Monoclinic HgMgZnS2Se from first principles

This crystal was built from HgZn2S2Se (R3m; itself made from ZnS by substitution) by replacing 50% of the Zn by Mg in an ordered pattern.

How was it computed?
We optimised the atoms and lattice with plane-wave HSE06 in our DFT code, keeping the symmetry. We then ran rev-vdW-DF2+U (VASP; U = 7.5 eV on Zn d) on the result. For comparison we relaxed it with r2SCAN (our DFT code).

Computing times, on virtual CPUs of a shared AMD EPYC server
Method | k-points | One run
HSE06 (our DFT code) | 4×3×2 | 90 s on 2 CPUs
r2SCAN (our DFT code) | 7×4×3 | 2.3 min on 1 CPU
rev-vdW-DF2+U (VASP) | 7×4×3 | not given
mBJ (VASP) | 7×4×3 | not given
r2SCANh (VASP) | 4×2×2 | not given
One run is the wall time to compute the 12-atom cell from scratch, at fixed geometry with those k-points, plus any analysis of its bands, orbitals and charges, which differs between methods. Semilocal runs correct the energies, forces and stresses of HSE06 (our DFT code) for a coarse k-mesh, and a single run's time leaves them out.

Spin-orbit coupling is left out of the properties listed below, though the crystal holds Hg. The formation energy's elemental references include the S8 molecule. The HSE06 k-mesh is coarse, which can put its gap about 0.05 eV off.

Where are the atoms?
Monoclinic, Pm (No. 6), with a = 7.049 Å, b = 4.060 Å, c = 10.289 Å, β = 103.2°
S 1a (0.075, 0, 0.2494), 1b (0.591, 1/2, 0.2412), 1a (0.320, 0, 0.9383), 1b (0.803, 1/2, 0.9321)
Mg 1a (0.998, 0, 0.0050), 1a (0.439, 0, 0.3116)
Zn 1b (0.506, 1/2, 0.0059), 1b (0.939, 1/2, 0.3179)
Se 1b (0.023, 1/2, 0.5664), 1a (0.520, 0, 0.5679)
Hg 1a (0.227, 0, 0.6847), 1b (0.726, 1/2, 0.6795)

What is known of its stability?
At 0 K, HSE06 finds no imaginary vibration at the zone centre, though PBEsol in our DFT code finds a vibration that is very soft or unstable. Its HSE06 energy of mixing from HgZn2S2Se and HgMg2S2Se in the R3m structure is +4 meV/atom.

What does the calculation predict?
Band gap (eV): HSE06 gives 1.31, r2SCAN gives 0.81, rev-vdW-DF2+U gives 0.37
Formation energy (eV/atom): HSE06 gives −0.889, r2SCAN gives −0.902
Volume per atom (Å³): HSE06 gives 23.89, r2SCAN gives 23.72
Harmonic-mean electron mass (m_e): r2SCAN gives 0.134

In HSE06 the gap is direct in this ordered cell.